Relaxed structures from a DFT study of Ni on W's site in WS2 (P63/mmc)

They can include metastable forms and reference structures, such as a clean host or a free molecule. Learned potentials proposed many of the starting structures, and made any amorphous part.

A periodic cell (NiS36W17, charge -2), relaxed in r2SCAN+rVV10:
54
Lattice="9.5115 0 0 4.7557 8.2372 0 0 0 12.4942" pbc="T T T"
S 7.962 6.423 1.524
S 11.087 6.414 1.539
S 1.571 0.911 1.637
S 4.763 0.914 1.556
S 7.857 0.866 1.564
S 3.193 3.677 1.568
S 6.37 3.651 1.577
S 9.516 3.659 1.636
S 4.757 6.436 1.578
W 3.212 1.828 3.122
W 6.314 1.813 3.124
Ni 10.078 2.16 3.124
W 4.775 4.587 3.123
W 11.114 4.629 3.123
W 7.911 4.656 3.125
W 6.403 7.261 3.119
W 9.508 7.311 3.122
W 12.635 7.289 3.121
S 1.574 0.918 4.608
S 9.509 3.662 4.611
S 4.762 0.911 4.689
S 7.858 0.861 4.681
S 3.193 3.678 4.677
S 6.368 3.652 4.671
S 4.758 6.438 4.664
S 7.958 6.429 4.721
S 11.089 6.413 4.705
S 3.171 1.832 7.808
S 6.345 1.828 7.804
S 9.511 1.83 7.809
S 4.758 4.577 7.81
S 7.928 4.576 7.81
S 11.098 4.577 7.808
S 6.341 7.323 7.81
S 9.515 7.324 7.81
S 12.681 7.325 7.805
W 1.591 0.922 9.37
W 4.764 0.924 9.37
W 7.93 0.918 9.37
W 3.176 3.666 9.37
W 6.349 3.661 9.371
W 9.519 3.666 9.37
W 4.759 6.415 9.37
W 7.933 6.413 9.37
W 11.107 6.411 9.371
S 3.171 1.831 10.932
S 6.344 1.826 10.936
S 9.511 1.83 10.931
S 4.758 4.577 10.931
S 7.927 4.576 10.93
S 11.098 4.575 10.932
S 6.342 7.325 10.931
S 9.515 7.324 10.931
S 12.682 7.326 10.937

A periodic cell (NiS36W17, charge -2), relaxed in r2SCAN+rVV10:
54
Lattice="9.5115 0 0 4.7557 8.2372 0 0 0 12.4942" pbc="T T T"
S 7.782 0.79 1.337
S 6.361 3.693 1.53
S 9.491 3.855 1.495
S 4.79 6.38 1.545
S 11.059 6.435 1.517
S 4.679 0.973 1.575
S 3.113 3.643 1.61
S 7.884 6.532 1.556
S 1.321 1.037 1.834
W 6.394 1.817 3.02
W 12.697 7.284 3.025
Ni 9.424 2.358 3.085
W 4.748 4.563 3.111
W 7.96 4.687 3.063
W 11.063 4.674 3.143
W 9.503 7.377 3.111
W 3.108 1.816 3.197
W 6.304 7.293 3.191
S 8.2 1.029 4.38
S 4.838 0.973 4.642
S 6.404 3.647 4.601
S 3.15 3.682 4.691
S 9.523 3.823 4.687
S 4.713 6.384 4.677
S 7.951 6.438 4.696
S 11.136 6.531 4.662
S 1.717 0.787 4.87
S 3.167 1.835 7.802
S 6.34 1.833 7.807
S 9.507 1.837 7.807
S 4.754 4.58 7.811
S 7.923 4.581 7.81
S 11.092 4.584 7.807
S 6.336 7.328 7.805
S 9.51 7.331 7.81
S 12.679 7.332 7.809
W 1.588 0.926 9.364
W 4.758 0.929 9.369
W 7.928 0.927 9.374
W 3.171 3.669 9.369
W 6.344 3.666 9.369
W 9.514 3.672 9.37
W 4.757 6.418 9.37
W 7.926 6.419 9.368
W 11.102 6.418 9.371
S 3.164 1.834 10.931
S 6.339 1.831 10.938
S 9.511 1.837 10.932
S 4.753 4.579 10.928
S 7.922 4.584 10.93
S 11.095 4.582 10.929
S 6.337 7.333 10.93
S 9.509 7.328 10.931
S 12.678 7.331 10.937

A periodic cell (NiS76W37), relaxed in r2SCAN+rVV10:
114
Lattice="-11.0967 -8.2372 0 -12.6819 5.4914 0 -6.341 0 -12.4942" pbc="T T T"
S -17.434 -4.466 -10.995
S -19.035 -1.77 -10.956
S -15.84 -1.771 -10.957
S -23.77 -4.57 -10.929
S -20.605 -4.573 -10.946
S -14.268 -4.579 -10.947
S -25.367 -1.841 -10.929
S -22.198 -1.814 -10.94
S -12.685 -1.82 -10.937
S -9.536 -1.845 -10.935
S -23.787 0.917 -10.931
S -20.608 0.934 -10.931
S -17.44 0.943 -10.937
S -14.253 0.931 -10.934
S -11.094 0.91 -10.931
S -19.023 3.681 -10.893
S -15.836 3.651 -10.934
S -15.889 -7.311 -10.827
S -7.899 0.913 -10.83
W -14.221 -6.369 -9.361
W -25.36 -3.67 -9.363
W -12.697 -3.651 -9.379
W -22.174 -3.647 -9.379
W -18.999 -3.626 -9.426
W -15.868 -3.624 -9.426
W -23.785 -0.917 -9.372
W -20.616 -0.893 -9.377
W -17.435 -0.885 -9.388
W -14.262 -0.894 -9.377
W -11.103 -0.923 -9.365
W -22.203 1.827 -9.367
W -19.022 1.835 -9.361
W -15.846 1.83 -9.367
W -12.672 1.836 -9.368
W -9.553 1.863 -9.363
Ni -17.45 -7.012 -9.272
W -8.004 -0.952 -9.34
W -17.368 4.548 -9.338
S -17.433 -4.632 -7.952
S -15.827 -7.356 -7.801
S -20.58 -4.553 -7.831
S -14.291 -4.56 -7.827
S -11.115 -4.576 -7.814
S -9.557 -1.864 -7.782
S -25.356 -1.836 -7.8
S -22.193 -1.818 -7.812
S -19.018 -1.813 -7.834
S -15.855 -1.814 -7.83
S -12.695 -1.827 -7.81
S -20.611 0.919 -7.805
S -17.435 0.919 -7.806
S -14.254 0.92 -7.807
S -11.101 0.912 -7.797
S -7.961 0.863 -7.802
S -15.815 3.63 -7.781
S -19.023 3.658 -7.797
S -12.66 3.669 -7.81
S -17.434 -6.406 -4.685
S -14.265 -6.406 -4.684
S -11.096 -6.404 -4.685
S -22.192 -3.66 -4.684
S -19.019 -3.661 -4.688
S -15.853 -3.661 -4.687
S -12.682 -3.66 -4.685
S -9.511 -3.66 -4.683
S -20.607 -0.915 -4.685
S -17.436 -0.915 -4.686
S -14.266 -0.914 -4.685
S -11.095 -0.914 -4.683
S -7.925 -0.914 -4.684
S -4.752 -0.915 -4.683
S -19.022 1.832 -4.684
S -15.85 1.831 -4.682
S -12.68 1.833 -4.682
S -9.508 1.831 -4.685
S -14.265 4.577 -4.681
W -12.679 -7.319 -3.123
W -20.605 -4.574 -3.125
W -17.435 -4.575 -3.124
W -14.266 -4.574 -3.124
W -11.096 -4.573 -3.123
W -7.925 -4.575 -3.124
W -22.192 -1.828 -3.125
W -19.022 -1.83 -3.126
W -15.851 -1.83 -3.125
W -12.681 -1.83 -3.124
W -9.509 -1.83 -3.123
W -6.339 -1.83 -3.124
W -17.436 0.916 -3.124
W -14.265 0.916 -3.123
W -11.094 0.917 -3.123
W -7.922 0.917 -3.124
W -4.753 0.916 -3.123
W -15.85 3.662 -3.121
W -12.679 3.663 -3.121
S -14.263 -6.405 -1.562
S -11.094 -6.403 -1.563
S -22.189 -3.658 -1.562
S -19.021 -3.659 -1.565
S -15.85 -3.66 -1.564
S -12.681 -3.659 -1.563
S -9.51 -3.66 -1.562
S -6.341 -3.661 -1.564
S -20.607 -0.916 -1.563
S -17.437 -0.915 -1.565
S -14.267 -0.916 -1.564
S -11.095 -0.915 -1.563
S -7.924 -0.914 -1.564
S -4.754 -0.914 -1.563
S -15.851 1.83 -1.563
S -12.68 1.832 -1.562
S -9.508 1.832 -1.564
S -6.338 1.832 -1.563
S -14.265 4.58 -1.56

A periodic cell (NiS76W37), relaxed in r2SCAN+rVV10:
114
Lattice="-11.0967 -8.2372 0 -12.6819 5.4914 0 -6.341 0 -12.4942" pbc="T T T"
S -15.766 -7.351 -10.995
S -14.252 -4.569 -10.964
S -17.413 -4.478 -10.997
S -25.307 -1.855 -10.963
S -15.839 -1.769 -10.963
S -23.762 -4.594 -10.921
S -20.599 -4.629 -10.883
S -22.18 -1.852 -10.92
S -19.027 -1.813 -10.939
S -12.672 -1.823 -10.925
S -9.499 -1.811 -10.873
S -23.771 0.914 -10.931
S -20.617 0.915 -10.916
S -17.456 0.934 -10.923
S -14.262 0.92 -10.927
S -11.063 0.909 -10.869
S -19.067 3.678 -10.888
S -15.844 3.651 -10.945
S -7.745 1.009 -10.625
Ni -16.97 -6.134 -9.597
W -14.215 -6.449 -9.428
W -25.353 -3.666 -9.376
W -12.686 -3.666 -9.383
W -19.063 -3.632 -9.378
W -15.858 -3.592 -9.428
W -23.771 -0.922 -9.373
W -20.607 -0.918 -9.361
W -17.431 -0.907 -9.377
W -14.266 -0.912 -9.368
W -15.853 1.834 -9.369
W -12.694 1.824 -9.351
W -17.442 4.511 -9.38
W -22.187 -3.68 -9.346
W -11.115 -0.931 -9.327
W -22.205 1.814 -9.35
W -19.042 1.837 -9.345
W -7.953 -0.929 -9.24
W -9.52 1.798 -9.237
S -15.943 -7.28 -7.988
S -17.439 -4.669 -7.982
S -14.298 -4.597 -7.866
S -20.6 -4.561 -7.762
S -11.118 -4.593 -7.806
S -12.711 -1.857 -7.794
S -9.564 -1.888 -7.752
S -25.365 -1.838 -7.816
S -22.194 -1.836 -7.801
S -19.009 -1.824 -7.81
S -15.857 -1.828 -7.812
S -20.619 0.9 -7.789
S -17.439 0.915 -7.806
S -14.285 0.912 -7.799
S -11.168 0.893 -7.754
S -19.004 3.646 -7.761
S -15.845 3.667 -7.809
S -12.691 3.656 -7.796
S -8.089 0.811 -7.618
S -17.438 -6.408 -4.68
S -14.27 -6.408 -4.684
S -11.096 -6.406 -4.681
S -22.194 -3.661 -4.679
S -19.02 -3.663 -4.683
S -15.854 -3.663 -4.684
S -12.682 -3.661 -4.682
S -9.511 -3.661 -4.68
S -20.608 -0.915 -4.682
S -17.436 -0.915 -4.683
S -14.267 -0.914 -4.681
S -11.096 -0.913 -4.68
S -7.925 -0.916 -4.68
S -4.755 -0.911 -4.68
S -19.022 1.833 -4.681
S -15.852 1.833 -4.679
S -12.683 1.833 -4.678
S -9.514 1.832 -4.68
S -14.268 4.577 -4.68
W -12.682 -7.32 -3.121
W -20.609 -4.576 -3.12
W -17.437 -4.578 -3.119
W -14.268 -4.578 -3.123
W -11.097 -4.576 -3.12
W -7.925 -4.576 -3.121
W -22.193 -1.829 -3.12
W -19.021 -1.831 -3.123
W -15.852 -1.832 -3.122
W -12.682 -1.83 -3.121
W -9.51 -1.829 -3.12
W -6.339 -1.829 -3.118
W -17.436 0.917 -3.121
W -14.268 0.917 -3.118
W -11.098 0.918 -3.118
W -7.927 0.916 -3.121
W -4.756 0.916 -3.117
W -15.852 3.664 -3.118
W -12.684 3.663 -3.118
S -14.264 -6.407 -1.557
S -11.097 -6.406 -1.559
S -22.194 -3.66 -1.559
S -19.022 -3.66 -1.561
S -15.851 -3.663 -1.56
S -12.684 -3.661 -1.561
S -9.51 -3.66 -1.561
S -6.339 -3.66 -1.56
S -20.605 -0.915 -1.562
S -17.436 -0.915 -1.562
S -14.268 -0.916 -1.56
S -11.097 -0.915 -1.56
S -7.925 -0.913 -1.559
S -4.754 -0.913 -1.556
S -15.853 1.833 -1.557
S -12.684 1.833 -1.556
S -9.512 1.832 -1.558
S -6.341 1.83 -1.557
S -14.268 4.582 -1.555

A periodic cell (NiS36W17), relaxed in r2SCAN+rVV10:
54
Lattice="9.5115 0 0 4.7557 8.2372 0 0 0 12.4942" pbc="T T T"
S 7.953 6.428 1.496
S 1.585 0.908 1.62
S 4.773 0.911 1.557
S 7.951 0.92 1.619
S 3.166 3.659 1.572
S 6.357 3.652 1.57
S 9.51 3.688 1.612
S 4.755 6.411 1.566
S 11.098 6.427 1.552
W 3.207 1.799 3.12
W 6.328 1.818 3.129
Ni 10.004 2.125 3.112
W 4.759 4.571 3.123
W 11.088 4.63 3.119
W 7.862 4.672 3.122
W 6.381 7.213 3.121
W 9.502 7.32 3.123
W 12.673 7.301 3.128
S 1.576 0.91 4.614
S 9.508 3.68 4.622
S 4.765 0.909 4.692
S 7.93 0.907 4.654
S 3.163 3.657 4.67
S 6.357 3.655 4.679
S 4.757 6.41 4.682
S 7.952 6.428 4.747
S 11.095 6.421 4.693
S 3.172 1.831 7.811
S 6.344 1.831 7.81
S 9.514 1.831 7.811
S 4.757 4.576 7.814
S 7.929 4.576 7.813
S 11.099 4.577 7.811
S 6.343 7.325 7.814
S 9.516 7.326 7.813
S 12.684 7.325 7.81
W 1.593 0.923 9.371
W 4.765 0.924 9.37
W 7.935 0.922 9.37
W 3.178 3.666 9.37
W 6.349 3.665 9.371
W 9.52 3.666 9.369
W 4.763 6.414 9.37
W 7.935 6.414 9.37
W 11.107 6.413 9.37
S 3.173 1.831 10.93
S 6.345 1.83 10.93
S 9.513 1.832 10.929
S 4.757 4.576 10.927
S 7.93 4.576 10.927
S 11.098 4.577 10.929
S 6.343 7.324 10.928
S 9.517 7.324 10.927
S 12.684 7.324 10.93

A periodic cell (NiS76W37, charge -1, atomic moments summing to 0.8 μB), relaxed in r2SCAN+rVV10:
114
Lattice="-11.0967 -8.2372 0 -12.6819 5.4914 0 -6.341 0 -12.4942" pbc="T T T"
S -9.553 -1.806 -10.956
S -15.809 3.685 -10.957
S -15.8 -7.305 -10.946
S -23.753 -4.522 -10.93
S -20.576 -4.497 -10.905
S -14.3 -4.506 -10.901
S -25.333 -1.789 -10.948
S -22.184 -1.773 -10.922
S -19.015 -1.772 -10.899
S -15.86 -1.767 -10.907
S -12.699 -1.782 -10.928
S -7.959 0.939 -10.935
S -23.794 0.963 -10.927
S -20.612 0.971 -10.934
S -17.436 0.972 -10.931
S -14.26 0.968 -10.932
S -11.112 0.961 -10.947
S -19.022 3.709 -10.95
S -17.43 -4.57 -10.788
Ni -17.43 -6.957 -9.491
W -14.204 -6.349 -9.381
W -25.347 -3.616 -9.377
W -22.177 -3.602 -9.358
W -12.694 -3.606 -9.36
W -23.777 -0.867 -9.367
W -11.109 -0.87 -9.376
W -7.988 -0.894 -9.406
W -20.61 -0.842 -9.361
W -14.267 -0.846 -9.362
W -22.203 1.88 -9.374
W -19.025 1.892 -9.379
W -15.844 1.884 -9.373
W -12.676 1.882 -9.371
W -9.56 1.903 -9.379
W -17.375 4.597 -9.406
W -19.019 -3.577 -9.303
W -15.867 -3.563 -9.308
W -17.435 -0.834 -9.349
S -15.886 -7.246 -7.936
S -7.877 1.002 -7.944
S -20.608 -4.522 -7.787
S -14.272 -4.53 -7.797
S -11.099 -4.525 -7.807
S -25.348 -1.793 -7.802
S -22.19 -1.767 -7.8
S -12.685 -1.774 -7.803
S -9.528 -1.783 -7.811
S -19.033 -1.721 -7.782
S -15.842 -1.719 -7.779
S -20.609 0.99 -7.809
S -17.441 1.001 -7.804
S -14.258 0.981 -7.805
S -11.101 0.959 -7.805
S -19.022 3.739 -7.847
S -15.832 3.709 -7.812
S -12.673 3.712 -7.808
S -17.432 -4.383 -7.715
S -17.436 -6.405 -4.681
S -14.267 -6.406 -4.68
S -11.096 -6.405 -4.678
S -22.192 -3.66 -4.679
S -19.022 -3.66 -4.681
S -15.85 -3.66 -4.679
S -12.682 -3.66 -4.676
S -9.512 -3.661 -4.677
S -20.609 -0.914 -4.677
S -17.437 -0.916 -4.68
S -14.265 -0.916 -4.676
S -11.096 -0.916 -4.676
S -7.927 -0.914 -4.68
S -4.755 -0.913 -4.681
S -19.024 1.831 -4.679
S -15.851 1.83 -4.679
S -12.681 1.831 -4.678
S -9.509 1.829 -4.681
S -14.266 4.577 -4.679
W -12.681 -7.321 -3.118
W -20.606 -4.575 -3.12
W -17.436 -4.573 -3.12
W -14.265 -4.575 -3.116
W -11.096 -4.575 -3.115
W -7.926 -4.575 -3.117
W -22.193 -1.829 -3.116
W -19.022 -1.83 -3.119
W -15.851 -1.831 -3.117
W -12.68 -1.831 -3.115
W -9.51 -1.83 -3.116
W -6.34 -1.829 -3.12
W -17.437 0.916 -3.119
W -14.266 0.916 -3.117
W -11.095 0.916 -3.118
W -7.923 0.916 -3.119
W -4.755 0.917 -3.119
W -15.852 3.662 -3.119
W -12.681 3.662 -3.118
S -14.266 -6.407 -1.557
S -11.096 -6.406 -1.555
S -22.191 -3.662 -1.557
S -19.022 -3.66 -1.559
S -15.852 -3.66 -1.556
S -12.679 -3.662 -1.552
S -9.512 -3.661 -1.553
S -6.341 -3.66 -1.558
S -20.607 -0.915 -1.556
S -17.437 -0.914 -1.558
S -14.267 -0.915 -1.555
S -11.094 -0.915 -1.555
S -7.924 -0.915 -1.558
S -4.755 -0.915 -1.559
S -15.852 1.831 -1.559
S -12.68 1.831 -1.557
S -9.509 1.831 -1.559
S -6.34 1.833 -1.558
S -14.267 4.576 -1.557

A periodic cell (NiS36W17, charge +1, atomic moments summing to 0.9 μB), relaxed in r2SCAN+rVV10:
54
Lattice="9.5115 0 0 4.7557 8.2372 0 0 0 12.4942" pbc="T T T"
S 7.747 0.825 1.364
S 4.667 0.925 1.529
S 6.339 3.697 1.525
S 4.761 6.421 1.513
S 7.916 6.444 1.514
S 11.014 6.372 1.521
S 3.111 3.664 1.591
S 1.44 0.965 1.746
S 9.452 3.599 1.731
W 6.298 1.838 3.013
W 12.635 7.322 2.981
W 4.737 4.595 3.092
W 7.849 4.684 3.136
W 6.348 7.25 3.131
W 9.477 7.343 3.107
W 3.171 1.833 3.16
W 11.065 4.635 3.166
Ni 9.903 2.111 3.349
S 8.089 1.042 4.375
S 6.333 3.647 4.638
S 4.698 6.454 4.629
S 1.636 0.901 4.721
S 4.808 0.94 4.658
S 3.177 3.702 4.689
S 9.498 3.792 4.733
S 7.932 6.459 4.741
S 11.119 6.508 4.655
S 3.169 1.824 7.815
S 6.338 1.822 7.815
S 9.506 1.823 7.813
S 4.752 4.571 7.818
S 7.922 4.57 7.816
S 11.093 4.572 7.814
S 6.336 7.315 7.817
S 9.509 7.318 7.818
S 12.678 7.317 7.816
W 1.587 0.918 9.37
W 4.759 0.917 9.374
W 7.928 0.915 9.373
W 3.172 3.661 9.372
W 6.344 3.66 9.372
W 9.515 3.66 9.368
W 4.757 6.409 9.374
W 7.928 6.407 9.373
W 11.1 6.408 9.374
S 3.163 1.825 10.928
S 6.339 1.824 10.929
S 9.507 1.826 10.926
S 4.75 4.57 10.926
S 7.925 4.57 10.926
S 11.09 4.569 10.926
S 6.337 7.32 10.927
S 9.508 7.316 10.928
S 12.676 7.319 10.93

A periodic cell (NiS36W17, charge +1, net moment 1 μB), relaxed in HSE06:
54
Lattice="9.5115 0 0 4.7557 8.2372 0 0 0 12.4942" pbc="T T T"
S 1.679 0.815 1.479
S 4.78 0.896 1.537
S 7.92 0.907 1.523
S 4.747 6.381 1.538
S 3.099 3.66 1.607
S 6.346 3.689 1.597
S 7.974 6.344 1.56
S 11.069 6.367 1.573
S 9.489 3.521 1.781
Ni 9.582 1.364 2.883
W 3.193 1.794 3.083
W 6.311 1.857 3.093
W 4.722 4.573 3.12
W 6.388 7.29 3.057
W 9.52 7.322 3.121
W 12.657 7.325 3.071
W 7.903 4.611 3.219
W 11.025 4.613 3.208
S 1.54 0.934 4.522
S 8.072 1.037 4.48
S 4.753 6.444 4.623
S 4.766 0.915 4.654
S 3.137 3.634 4.669
S 6.301 3.661 4.693
S 7.91 6.484 4.701
S 11.124 6.49 4.685
S 9.48 3.878 4.835
S 3.169 1.836 7.81
S 6.341 1.836 7.81
S 9.511 1.837 7.811
S 4.754 4.585 7.81
S 7.923 4.584 7.811
S 11.096 4.585 7.808
S 6.339 7.332 7.811
S 9.511 7.331 7.81
S 12.683 7.332 7.809
W 1.589 0.928 9.36
W 4.76 0.927 9.358
W 7.931 0.929 9.359
W 3.173 3.673 9.356
W 6.344 3.673 9.357
W 9.515 3.674 9.354
W 4.759 6.42 9.358
W 7.93 6.419 9.356
W 11.101 6.419 9.356
S 3.17 1.84 10.905
S 6.34 1.84 10.905
S 9.511 1.842 10.905
S 4.752 4.583 10.904
S 7.927 4.583 10.904
S 11.093 4.584 10.904
S 6.341 7.328 10.904
S 9.511 7.328 10.903
S 12.679 7.329 10.905

A periodic cell (NiS36W17), relaxed in HSE06:
54
Lattice="9.5115 0 0 4.7557 8.2372 0 0 0 12.4942" pbc="T T T"
S 1.705 0.803 1.474
S 4.791 0.907 1.549
S 7.924 0.917 1.534
S 4.743 6.399 1.547
S 3.097 3.669 1.604
S 6.319 3.705 1.58
S 7.981 6.329 1.563
S 11.068 6.363 1.576
S 9.48 3.491 1.804
Ni 9.609 1.319 2.891
W 3.195 1.811 3.082
W 6.313 1.904 3.1
W 4.715 4.587 3.121
W 6.414 7.284 3.055
W 9.519 7.314 3.12
W 12.645 7.335 3.074
W 7.87 4.577 3.207
W 11.014 4.604 3.209
S 1.56 0.916 4.521
S 8.088 1.054 4.463
S 4.77 0.921 4.644
S 4.754 6.461 4.615
S 3.137 3.64 4.669
S 6.275 3.68 4.706
S 7.915 6.459 4.694
S 11.12 6.486 4.683
S 9.475 3.848 4.819
S 3.168 1.837 7.81
S 6.341 1.838 7.809
S 9.511 1.838 7.81
S 4.752 4.587 7.81
S 7.923 4.586 7.809
S 11.096 4.586 7.808
S 6.338 7.333 7.811
S 9.511 7.331 7.81
S 12.681 7.333 7.809
W 1.588 0.929 9.361
W 4.76 0.928 9.357
W 7.931 0.929 9.359
W 3.172 3.674 9.357
W 6.343 3.675 9.357
W 9.514 3.675 9.354
W 4.758 6.421 9.358
W 7.929 6.419 9.357
W 11.101 6.419 9.357
S 3.171 1.841 10.906
S 6.34 1.841 10.905
S 9.511 1.842 10.907
S 4.752 4.584 10.905
S 7.927 4.583 10.905
S 11.092 4.584 10.906
S 6.34 7.328 10.905
S 9.511 7.329 10.905
S 12.679 7.33 10.906

A periodic cell (NiS36W17, charge -1, net moment 1 μB), relaxed in HSE06:
54
Lattice="9.5115 0 0 4.7557 8.2372 0 0 0 12.4942" pbc="T T T"
S 1.686 0.839 1.501
S 4.777 0.898 1.521
S 7.882 0.904 1.531
S 3.125 3.686 1.595
S 6.339 3.71 1.583
S 7.981 6.333 1.567
S 4.755 6.413 1.551
S 11.059 6.351 1.573
S 9.493 3.464 1.81
Ni 9.549 1.289 2.899
W 3.229 1.831 3.083
W 6.28 1.888 3.094
W 4.734 4.596 3.118
W 6.421 7.301 3.063
W 9.515 7.314 3.12
W 12.627 7.322 3.072
W 7.882 4.578 3.205
W 11.061 4.593 3.199
S 1.536 0.963 4.498
S 8.039 1.032 4.469
S 4.759 6.47 4.614
S 4.765 0.912 4.671
S 3.164 3.656 4.67
S 6.291 3.681 4.697
S 7.922 6.458 4.692
S 11.11 6.465 4.683
S 9.487 3.819 4.815
S 3.169 1.839 7.81
S 6.342 1.84 7.809
S 9.511 1.839 7.809
S 4.754 4.588 7.809
S 7.925 4.586 7.807
S 11.097 4.586 7.806
S 6.339 7.334 7.81
S 9.512 7.332 7.809
S 12.682 7.334 7.809
W 1.588 0.929 9.36
W 4.76 0.929 9.358
W 7.932 0.93 9.36
W 3.173 3.675 9.358
W 6.345 3.676 9.358
W 9.515 3.675 9.354
W 4.759 6.421 9.358
W 7.93 6.418 9.357
W 11.101 6.418 9.357
S 3.171 1.841 10.907
S 6.341 1.841 10.907
S 9.512 1.842 10.909
S 4.754 4.586 10.906
S 7.929 4.583 10.907
S 11.093 4.584 10.907
S 6.342 7.329 10.906
S 9.512 7.329 10.905
S 12.68 7.331 10.907

A periodic cell (NiS36W17, charge -2), relaxed in HSE06:
54
Lattice="9.5115 0 0 4.7557 8.2372 0 0 0 12.4942" pbc="T T T"
S 4.764 0.914 1.532
S 9.485 3.738 1.515
S 7.95 6.433 1.546
S 3.18 3.68 1.565
S 6.33 3.689 1.565
S 11.087 6.411 1.567
S 4.762 6.457 1.601
S 1.575 0.946 1.682
S 7.956 0.973 1.69
W 3.243 1.856 3.131
W 6.257 1.869 3.132
W 4.755 4.601 3.118
W 7.904 4.608 3.087
W 11.104 4.567 3.089
W 6.435 7.302 3.138
W 9.506 7.327 3.118
W 12.616 7.303 3.137
Ni 9.514 1.239 3.197
S 1.63 0.902 4.641
S 7.899 0.929 4.635
S 9.485 3.611 4.578
S 4.759 0.904 4.723
S 3.164 3.691 4.66
S 6.348 3.702 4.659
S 4.763 6.436 4.663
S 7.971 6.387 4.683
S 11.066 6.366 4.662
S 3.171 1.843 7.815
S 6.342 1.843 7.815
S 9.511 1.844 7.812
S 4.755 4.589 7.814
S 7.929 4.586 7.812
S 11.094 4.586 7.812
S 6.341 7.332 7.815
S 9.513 7.334 7.815
S 12.681 7.334 7.814
W 1.589 0.931 9.363
W 4.76 0.931 9.366
W 7.932 0.931 9.363
W 3.172 3.677 9.364
W 6.347 3.678 9.364
W 9.515 3.677 9.366
W 4.759 6.423 9.364
W 7.931 6.419 9.364
W 11.101 6.419 9.365
S 3.169 1.841 10.915
S 6.344 1.842 10.915
S 9.512 1.842 10.916
S 4.756 4.589 10.914
S 7.927 4.587 10.917
S 11.095 4.586 10.918
S 6.341 7.334 10.913
S 9.513 7.331 10.914
S 12.682 7.334 10.915

A periodic cell (NiS36W17, charge -3, net moment 1 μB), relaxed in HSE06:
54
Lattice="9.5115 0 0 4.7557 8.2372 0 0 0 12.4942" pbc="T T T"
S 4.77 0.915 1.517
S 9.497 3.751 1.508
S 11.091 6.437 1.55
S 3.166 3.671 1.572
S 6.331 3.686 1.566
S 4.762 6.435 1.595
S 7.941 6.439 1.556
S 1.563 0.957 1.68
S 7.971 0.978 1.688
W 3.254 1.836 3.131
W 6.254 1.859 3.131
W 4.749 4.588 3.116
W 7.916 4.603 3.083
W 11.087 4.606 3.087
W 6.408 7.293 3.138
W 9.513 7.339 3.118
W 12.625 7.287 3.137
Ni 9.514 1.214 3.204
S 7.906 0.93 4.643
S 9.502 3.614 4.564
S 1.626 0.905 4.653
S 4.765 0.905 4.737
S 3.15 3.684 4.651
S 6.351 3.701 4.653
S 4.762 6.412 4.668
S 7.964 6.39 4.671
S 11.07 6.39 4.678
S 3.172 1.844 7.814
S 6.342 1.842 7.814
S 9.512 1.846 7.811
S 4.756 4.589 7.811
S 7.929 4.586 7.811
S 11.093 4.587 7.811
S 6.34 7.332 7.814
S 9.514 7.334 7.815
S 12.681 7.336 7.813
W 1.588 0.932 9.363
W 4.761 0.932 9.367
W 7.933 0.932 9.365
W 3.173 3.678 9.365
W 6.346 3.678 9.365
W 9.515 3.678 9.368
W 4.759 6.422 9.365
W 7.93 6.419 9.365
W 11.101 6.42 9.366
S 3.169 1.843 10.917
S 6.343 1.841 10.918
S 9.513 1.843 10.919
S 4.756 4.589 10.918
S 7.926 4.587 10.92
S 11.094 4.587 10.921
S 6.34 7.334 10.915
S 9.513 7.332 10.917
S 12.682 7.335 10.917

A periodic cell (NiS36W17, charge +2), relaxed in HSE06:
54
Lattice="9.5115 0 0 4.7557 8.2372 0 0 0 12.4942" pbc="T T T"
S 1.67 0.818 1.48
S 4.78 0.889 1.53
S 7.911 0.897 1.525
S 4.75 6.369 1.54
S 3.11 3.66 1.603
S 6.373 3.679 1.616
S 7.971 6.34 1.569
S 11.066 6.367 1.57
S 9.496 3.529 1.792
Ni 9.56 1.401 2.871
W 3.202 1.794 3.077
W 6.303 1.835 3.101
W 4.739 4.56 3.124
W 6.371 7.292 3.058
W 9.519 7.326 3.125
W 12.658 7.311 3.07
W 11.041 4.613 3.195
W 7.914 4.636 3.259
S 1.531 0.956 4.515
S 8.06 1.024 4.485
S 4.75 6.437 4.626
S 4.76 0.913 4.666
S 3.135 3.635 4.667
S 6.314 3.65 4.704
S 7.902 6.514 4.709
S 11.124 6.483 4.689
S 9.465 3.897 4.849
S 3.17 1.834 7.81
S 6.34 1.833 7.811
S 9.511 1.836 7.811
S 4.757 4.583 7.811
S 7.926 4.582 7.81
S 11.092 4.581 7.808
S 6.339 7.329 7.811
S 9.508 7.332 7.81
S 12.684 7.332 7.809
W 11.101 6.419 9.348
W 1.59 0.927 9.356
W 4.76 0.928 9.355
W 7.934 0.929 9.355
W 3.176 3.673 9.351
W 6.347 3.673 9.353
W 9.515 3.675 9.352
W 4.762 6.421 9.355
W 7.931 6.418 9.351
S 3.168 1.839 10.898
S 6.34 1.84 10.898
S 9.51 1.841 10.899
S 4.752 4.582 10.896
S 7.926 4.584 10.898
S 11.094 4.585 10.896
S 6.342 7.329 10.898
S 9.51 7.326 10.895
S 12.678 7.328 10.895
